Relaxed structures: HfZrCN

Films of HfZrCN with (11-20) faces were cut to different thicknesses. Each has the bulk's composition, and bare surfaces. The in-plane lattice was held at the bulk's, and all atoms relaxed.

The (11-20) surface of HfZrCN (R3m), 4.9 Å film, relaxed in PBE:
12
Lattice="5.6738 0 0 -1.887 5.3441 0 0 0 16.2721" pbc="T T F"
C 0.979 1.299 6.48
Zr 2.835 0.013 6.605
Hf 4.646 2.722 6.628
N 2.922 3.964 6.643
Hf -0.001 0.021 8.136
N 3.799 1.361 8.136
Zr 1.855 2.665 8.136
C -0.028 4.006 8.136
Hf 4.646 2.722 9.644
N 2.922 3.964 9.629
Zr 2.835 0.013 9.667
C 0.979 1.299 9.792

The (11-20) surface of HfZrCN (R3m), 6.5 Å film, relaxed in PBE:
16
Lattice="5.6738 0 0 -1.887 5.3441 0 0 0 17.9082" pbc="T T F"
C 0.929 1.339 6.536
Zr 2.861 0.003 6.637
Hf 4.685 2.674 6.675
N 2.88 3.988 6.659
Hf 0.017 0.011 8.018
Zr 1.874 2.667 8.044
C -0.016 4.004 8.046
N 3.805 1.346 8.059
N 2.861 4.018 9.849
C 0.928 1.332 9.862
Hf -0.927 2.683 9.891
Zr 0.93 5.339 9.865
Hf 5.628 0.002 11.233
N 3.824 1.316 11.25
Zr 1.917 2.675 11.272
C -0.015 4.011 11.372

The (11-20) surface of HfZrCN (R3m), 8.2 Å film, relaxed in PBE:
20
Lattice="5.6738 0 0 -1.887 5.3441 0 0 0 19.5442" pbc="T T F"
C 0.95 1.323 6.518
Zr 2.85 0.001 6.626
Hf 4.673 2.694 6.662
N 2.896 3.979 6.666
Hf 0.013 0.015 8.08
N 3.802 1.351 8.074
Zr 1.866 2.657 8.076
C -0.02 4.003 8.081
Zr 2.823 0.003 9.772
C 0.928 1.33 9.772
Hf -0.931 2.683 9.772
N 2.866 4.02 9.772
Hf 0.013 0.015 11.464
N 3.802 1.351 11.47
Zr 1.866 2.657 11.468
C -0.02 4.003 11.464
Zr 2.85 0.001 12.918
Hf 4.673 2.694 12.882
N 2.896 3.979 12.878
C 0.95 1.323 13.026

The (11-20) surface of HfZrCN (R3m), 9.8 Å film, relaxed in PBE:
24
Lattice="5.6738 0 0 -1.887 5.3441 0 0 0 21.1803" pbc="T T F"
C 0.947 1.325 6.521
Zr 0.963 5.343 6.588
Hf 4.673 2.685 6.653
N 2.89 3.982 6.672
Hf 0.017 0.018 8.061
N 3.804 1.351 8.076
Zr 1.867 2.654 8.069
C -0.02 4 8.082
C 0.927 1.33 9.782
Hf -0.928 2.686 9.809
N 2.863 4.023 9.795
Zr 0.936 5.34 9.77
Hf 0.015 0.014 11.372
N 3.807 1.351 11.386
Zr 1.879 2.668 11.411
C -0.016 4.002 11.398
C 0.924 1.328 13.098
Hf -0.927 2.69 13.119
N 2.861 4.023 13.104
Zr 0.923 5.326 13.111
Hf 5.616 0.013 14.527
N 3.834 1.31 14.509
Zr 1.907 2.671 14.592
C 0.004 3.997 14.66
